Relaxed structures: Na2ThF6

One point defect at a time was put into Na2ThF6: F vacancy (12-fold site); Na vacancy; H interstitial. The perfect cell has 27 atoms. Its lattice was held, and the atoms relaxed.

Na2ThF6 (P321), relaxed in r2SCAN:
{"group": "P321", "cell": {"a": 5.946, "c": 3.838}, "sites": [["F", "3e", 0, 0.3819, 0], ["F", "3f", 0, 0.7464, 0.5], ["Na", "2d", "1/3", "2/3", 0.5894], ["Th", "1a", 0, 0, 0]]}

Na2ThF6 (P321), relaxed in PBEsol:
{"group": "P321", "cell": {"a": 5.989, "c": 3.812}, "sites": [["F", "3e", 0, 0.3769, 0], ["F", "3f", 0, 0.7485, 0.5], ["Na", "2d", "1/3", "2/3", 0.5878], ["Th", "1a", 0, 0, 0]]}

Na2ThF6 (P321), relaxed in r2SCAN+D3(BJ):
{"group": "P321", "cell": {"a": 5.907, "c": 3.827}, "sites": [["F", "3e", 0, 0.6155, 0], ["F", "3f", 0, 0.2544, 0.5], ["Na", "2d", "1/3", "2/3", 0.4158], ["Th", "1a", 0, 0, 0]]}

A neutral F vacancy (12-fold site) in Na2ThF6 (P321), 27-atom cell, spin-polarized, relaxed in r2SCAN:
26
Lattice="-5.9456 0 -3.838 2.9728 5.1491 -3.838 2.9728 -5.1491 -3.838" pbc="T T T"
F 2.248 0.119 -7.801
Th -0.02 -0.016 -7.69
F -1.114 1.975 -7.744
Th -2.966 5.115 -7.656
F -1.206 -1.981 -7.556
Na -2.98 1.701 -6.173
Na 2.973 1.717 -6.114
Na -0.004 -3.433 -6.008
F 0.783 -1.283 -5.759
F 4.411 -0.046 -5.763
F 0.747 1.316 -5.776
F -1.519 0.043 -5.736
F -2.254 3.792 -5.73
Na -2.964 -1.722 -5.506
Na -0.007 3.452 -5.451
Na 2.969 -1.759 -5.351
F -1.115 -1.967 -3.909
F 1.839 3.144 -3.865
F 1.894 -3.18 -3.77
Th -0.001 0.027 -3.84
F 2.277 0.004 -3.836
F -1.104 2.004 -3.797
F -3.678 -0.013 -3.743
F 0.758 -1.304 -1.94
F -1.493 0.003 -1.924
F 0.779 1.294 -1.893

A neutral F vacancy (12-fold site) in Na2ThF6 (P321), 27-atom cell, spin-polarized, relaxed in PBEsol:
26
Lattice="-5.9893 0 -3.8118 2.9947 5.1869 -3.8118 2.9947 -5.1869 -3.8118" pbc="T T T"
F 2.239 0.112 -7.727
F -1.092 1.965 -7.671
F -1.178 -1.971 -7.553
Th -0.014 -0.014 -7.626
Th -2.998 5.153 -7.616
Na -3.005 1.716 -6.073
Na 2.993 1.73 -6.065
Na -0.021 -3.467 -5.992
F 0.779 -1.294 -5.719
F -1.515 0.023 -5.702
F 4.476 -0.016 -5.718
F 0.751 1.307 -5.724
F -2.263 3.863 -5.699
Na -2.99 -1.751 -5.478
Na -0.007 3.467 -5.425
Na 2.999 -1.761 -5.332
F -1.113 -1.957 -3.858
Th 0 0.018 -3.813
F 2.264 0.003 -3.805
F -1.115 1.977 -3.795
F 1.856 3.197 -3.817
F 1.939 -3.221 -3.737
F -3.746 0.007 -3.743
F 0.751 -1.31 -1.921
F -1.503 0.001 -1.911
F 0.762 1.292 -1.892

A neutral F vacancy (12-fold site) in Na2ThF6 (P321), 27-atom cell, spin-polarized, relaxed in r2SCAN+D3(BJ):
26
Lattice="-5.9069 0 -3.8269 2.9534 5.1155 -3.8269 2.9534 -5.1155 -3.8269" pbc="T T T"
F 2.247 0.123 -7.778
Th -0.021 -0.019 -7.669
F -1.12 1.968 -7.739
Th -2.934 5.084 -7.632
F -1.217 -1.982 -7.52
Na -2.962 1.691 -6.157
Na 2.955 1.704 -6.054
Na -0.024 -3.414 -5.935
F 4.38 -0.055 -5.752
F 0.736 1.315 -5.765
F 0.773 -1.278 -5.74
F -1.52 0.046 -5.719
F -2.235 3.758 -5.711
Na -2.937 -1.728 -5.542
Na -0.003 3.436 -5.451
Na 2.942 -1.75 -5.358
F -1.116 -1.97 -3.904
F 1.832 3.111 -3.865
Th -0.009 0.032 -3.829
F 2.272 0.013 -3.839
F -1.098 2.014 -3.777
F 1.883 -3.146 -3.748
F -3.63 -0.014 -3.717
F 0.761 -1.293 -1.94
F -1.482 0.01 -1.912
F 0.784 1.291 -1.886

A neutral Na vacancy in Na2ThF6 (P321), 27-atom cell, spin-polarized, relaxed in r2SCAN:
{"group": "R3", "cell": {"a": 10.298, "c": 11.514}, "sites": [["F", "9b", 0.0716, 0.8373, 0.3277], ["F", "9b", 0.0846, 0.86, 0.9845], ["F", "9b", 0.0871, 0.8903, 0.6804], ["F", "9b", 0.1575, 0.4256, 0.8245], ["F", "9b", 0.1669, 0.4069, 0.5082], ["F", "9b", 0.1787, 0.4318, 0.1614], ["Na", "3a", 0, 0, 0.5501], ["Na", "3a", 0, 0, 0.8556], ["Na", "9b", 0.0187, 0.6732, 0.8148], ["Th", "9b", 0.0064, 0.3253, 0.3313]]}

A neutral Na vacancy in Na2ThF6 (P321), 27-atom cell, spin-polarized, relaxed in PBEsol:
{"group": "R3", "cell": {"a": 10.374, "c": 11.436}, "sites": [["F", "9b", 0.075, 0.8389, 0.6607], ["F", "9b", 0.0886, 0.891, 0.0132], ["F", "9b", 0.0895, 0.8618, 0.3181], ["F", "9b", 0.1558, 0.4244, 0.1578], ["F", "9b", 0.166, 0.4065, 0.8418], ["F", "9b", 0.1767, 0.4315, 0.4938], ["Na", "3a", 0, 0, 0.1947], ["Na", "3a", 0, 0, 0.8808], ["Na", "9b", 0.019, 0.6722, 0.1485], ["Th", "9b", 0.0062, 0.3476, 0.3311]]}

A neutral Na vacancy in Na2ThF6 (P321), 27-atom cell, spin-polarized, relaxed in r2SCAN+D3(BJ):
{"group": "R3", "cell": {"a": 10.231, "c": 11.481}, "sites": [["F", "9b", 0.0674, 0.8417, 0.3303], ["F", "9b", 0.0819, 0.8569, 0.9816], ["F", "9b", 0.0878, 0.8892, 0.6807], ["F", "9b", 0.1596, 0.4296, 0.823], ["F", "9b", 0.1653, 0.4061, 0.5068], ["F", "9b", 0.1803, 0.4296, 0.1643], ["Na", "3a", 0, 0, 0.5505], ["Na", "3a", 0, 0, 0.8545], ["Na", "9b", 0.0194, 0.6753, 0.8152], ["Th", "9b", 0.0037, 0.3212, 0.3312]]}

A neutral H interstitial in Na2ThF6 (P321), 27-atom cell, spin-polarized, relaxed in r2SCAN:
28
Lattice="-5.9456 0 -3.838 2.9728 5.1491 -3.838 2.9728 -5.1491 -3.838" pbc="T T T"
F 0.652 1.227 -9.631
F 2.261 0.079 -7.767
Th 0.004 -0.086 -7.67
F -1.144 1.885 -7.632
F -1.184 -2.018 -7.521
Na -0.059 3.387 -6.201
Na -2.99 1.609 -6.104
Na 2.969 1.572 -6.117
F -2.301 3.727 -5.78
F 0.799 -1.381 -5.745
F 4.385 -0.119 -5.734
F -1.477 0.026 -5.651
F 0.802 1.209 -5.748
Na -0.139 -3.456 -5.596
Na -2.995 -1.731 -5.635
Na 2.969 -1.777 -5.197
F 1.723 -3.208 -3.856
F -1.208 -2.093 -3.887
F -3.718 -0.164 -3.892
F -0.616 2.375 -3.861
F 1.57 3.059 -3.856
Th 2.911 5.104 -3.9
Th 0.035 -0.125 -3.777
H 0.394 2.747 -3.841
F 2.338 -0.171 -3.67
F -1.624 0.023 -2.021
F 0.665 -1.525 -1.872
F 0.781 1.334 -1.885

A neutral H interstitial in Na2ThF6 (P321), 27-atom cell, spin-polarized, relaxed in PBEsol:
28
Lattice="-5.9893 0 -3.8118 2.9947 5.1869 -3.8118 2.9947 -5.1869 -3.8118" pbc="T T T"
F 0.641 1.239 -9.578
F 2.251 0.081 -7.748
Th 0.004 -0.081 -7.619
F -1.125 1.892 -7.581
F -1.185 -2.005 -7.477
Na 2.991 1.604 -6.094
Na -0.069 3.428 -6.143
Na -3.017 1.616 -6.038
F -2.345 3.765 -5.757
F 0.797 -1.384 -5.698
F 4.415 -0.11 -5.705
F 0.821 1.198 -5.704
Na -0.144 -3.494 -5.63
Na -3.03 -1.738 -5.59
F -1.482 0.038 -5.605
Na 2.994 -1.804 -5.165
F -1.194 -2.061 -3.862
F 1.757 -3.259 -3.823
F -3.797 -0.148 -3.83
Th 0.041 -0.123 -3.78
F -0.579 2.342 -3.828
H 0.454 2.741 -3.808
F 1.594 3.093 -3.811
Th 2.916 5.144 -3.841
F 2.311 -0.196 -3.638
F -1.583 0.02 -2.001
F 0.771 1.276 -1.86
F 0.636 -1.481 -1.85

A neutral H interstitial in Na2ThF6 (P321), 27-atom cell, spin-polarized, relaxed in r2SCAN+D3(BJ):
28
Lattice="-5.9069 0 -3.8269 2.9534 5.1155 -3.8269 2.9534 -5.1155 -3.8269" pbc="T T T"
F 0.651 1.224 -9.602
F 2.266 0.071 -7.742
Th 0.01 -0.087 -7.648
F -1.144 1.879 -7.609
F -1.158 -2.031 -7.508
Na -0.056 3.366 -6.184
Na -2.965 1.596 -6.051
Na 2.951 1.556 -6.088
F -2.278 3.703 -5.772
F 0.805 -1.374 -5.729
F 4.356 -0.121 -5.714
F 0.798 1.207 -5.729
Na -0.134 -3.427 -5.593
Na -2.975 -1.724 -5.617
F -1.464 0.012 -5.64
Na 2.953 -1.761 -5.181
F -1.207 -2.093 -3.874
F -3.675 -0.143 -3.894
F -0.651 2.354 -3.856
F 1.531 3.042 -3.851
Th 2.891 5.074 -3.895
F 1.707 -3.17 -3.84
Th 0.038 -0.126 -3.759
H 0.361 2.734 -3.835
F 2.341 -0.165 -3.654
F -1.624 0.025 -2.016
F 0.666 -1.527 -1.86
F 0.773 1.342 -1.886
